Orthorhombic RbBaBr3 from first principles

The starting structure is a calculated one from the Alexandria database (agm003713073).

How was it computed?
Structure relaxed by HSE06 in our DFT code. Relaxed separately: r2SCAN (our DFT code), the machine-learned potential MACE-MPA-0 and r2SCAN+rVV10 (our DFT code).

Computing times, on virtual CPUs of a shared AMD EPYC server
Method | k-points | One run
HSE06 (our DFT code) | 5×4×3 | 67 s on 4 CPUs
HSE06 (VASP) | 3×2×2 | not given
r2SCAN (our DFT code) | 5×4×3 | 74 s on 1 CPU
r2SCAN+rVV10 (our DFT code) | 5×4×3 | 39 s on 1 CPU
HSE12s (our DFT code) | 3×2×2 | 87 s on 1 CPU
MACE-MPA-0 | n/a | under 1 s on 1 CPU
One run is the wall time to compute the 10-atom cell from scratch, at fixed geometry with those k-points, plus any analysis of its bands, orbitals and charges, which differs between methods. Semilocal runs correct the energies, forces and stresses of HSE06 (VASP) and HSE12s (our DFT code) for a coarse k-mesh, and a single run's time leaves them out.

The formation energy's elemental references include the Br2 molecule.

What does the calculation predict?
Property | Method and value
Band gap (eV) | HSE06 gives 5.28, r2SCAN gives 4.73, r2SCAN+rVV10 gives 4.65
Formation energy (eV/atom) | HSE06 gives −2.254, r2SCAN gives −2.403, MACE-MPA-0 gives −2.174, r2SCAN+rVV10 gives −2.469
Volume per atom (Å³) | HSE06 gives 41.30, r2SCAN gives 40.52, MACE-MPA-0 gives 42.12, r2SCAN+rVV10 gives 39.07
Harmonic-mean electron mass (m_e) | r2SCAN gives 0.400, r2SCAN+rVV10 gives 0.613
Highest TO phonon at Γ (cm⁻¹) | MACE-MPA-0 gives 126

In HSE06 the gap is direct; the valence edge is mainly Br p; the conduction edge is mainly Br s and Rb s.

What is known of its stability?
At 0 K, PBEsol in our DFT code finds it unstable, with imaginary vibration at the zone centre (down to 27i cm⁻¹).

Where are the atoms?
Orthorhombic, Pmmn (No. 59, origin choice 1), with a = 4.983 Å, b = 7.955 Å, c = 10.420 Å
Br 2b (0, 1/2, 0.0875), 4e (0, 0.262, 0.6512)
Rb 2a (0, 0, 0.1265)
Ba 2b (0, 1/2, 0.3907)

Rb has 8 Br at 3.34 to 4.00 Å; Ba has 7 Br at 3.16 to 3.31 Å.